Tetragonal Zr2InGe from first principles

This crystal was built from Ti2InGa (P4/mmm) by replacing Ga by Ge, then replacing Ti by Zr.

PBEsol: plane-wave DFT (VASP), gave the structure
PET-OMat-S: machine-learned potential, relaxed for itself
r2SCAN: meta-GGA DFT (VASP), relaxed for itself

Computing times, on virtual CPUs of a shared AMD EPYC server
Method | k-points | One run
PBEsol (VASP) | 13×13×5 | 1.9 min on 1 CPU
r2SCAN (VASP) | 13×13×5 | 2.5 min on 2 CPUs
RPA@PBEsol (VASP) | n/a | 55 min on 16 CPUs
PET-OMat-S | n/a | 1.4 s on 1 CPU
One run is the wall time to compute the 4-atom cell from scratch, at fixed geometry with those k-points, plus any analysis of its bands, orbitals and charges, which differs between methods. The RPA's time for a cell covers about twenty starts of its program, on the primitive cell and several k-meshes, which count as one run.

A machine-learned potential finds that this structure, once disturbed, distorts and gains at least 10 meV per atom. Optical values are for the mean permittivity over polarisations, from direct transitions, broadened by 0.1 eV or more, and lack excitons, local fields and phonons. They have a k-mesh of their own (28×28×10), which can leave them a few per cent off. Free electrons have Gaussian fillings of 0.2 eV here, and an assumed damping of 0.1 eV. In tests on known metals, the reflectance of orange or red light was typically 5 points off, but up to 30 in coloured ones such as copper and gold. In tests on known crystals, the index and extinction at 193 nm were typically 0.1 off, and at times 0.6. The Fermi velocity is from interpolated bands, which at times puts it 10 to 20% too low. The density of states is a broadened average over interpolated bands, and can be 20% or more from the value at the Fermi level itself.

The crystal is tetragonal, P4/mmm (No. 123), with a = 3.093 Å, c = 8.261 Å. Its sites are Zr 2g (0, 0, 0.273); Ge 1d (1/2, 1/2, 1/2); In 1c (1/2, 1/2, 0).

At 0 K, PET-OMat-S finds almost no stiffness against one strain. The RPA's numerical error is about 5 meV per atom in a crystal with a clear gap and 15 in one without (40 in a magnetic metal), or at times three times that, so it doesn't resolve smaller differences. In RPA@PBEsol (VASP), at the PBEsol geometry and so with some strain energy, this crystal's formation energy from the elements is −0.498 eV/atom.

Formation energy (eV/atom): PBEsol gives −0.518, PET-OMat-S gives −0.445, r2SCAN gives −0.514
Volume per atom (Å³): PBEsol gives 19.76, PET-OMat-S gives 20.65, r2SCAN gives 20.34
Reflectance at 589 nm (%): PBEsol gives 61.4, r2SCAN gives 62.0
Refractive index at 589 nm: PBEsol gives 2.83, r2SCAN gives 2.89
Extinction coefficient at 193 nm: PBEsol gives 2.71, r2SCAN gives 2.70
Density of states at E_F (states/eV per atom): PBEsol gives 0.41, r2SCAN gives 0.37
Mean Fermi velocity (10⁵ m/s): PBEsol gives 5.6, r2SCAN gives 5.9

It has no band gap in PBEsol, and the states at the Fermi level are mainly Zr d.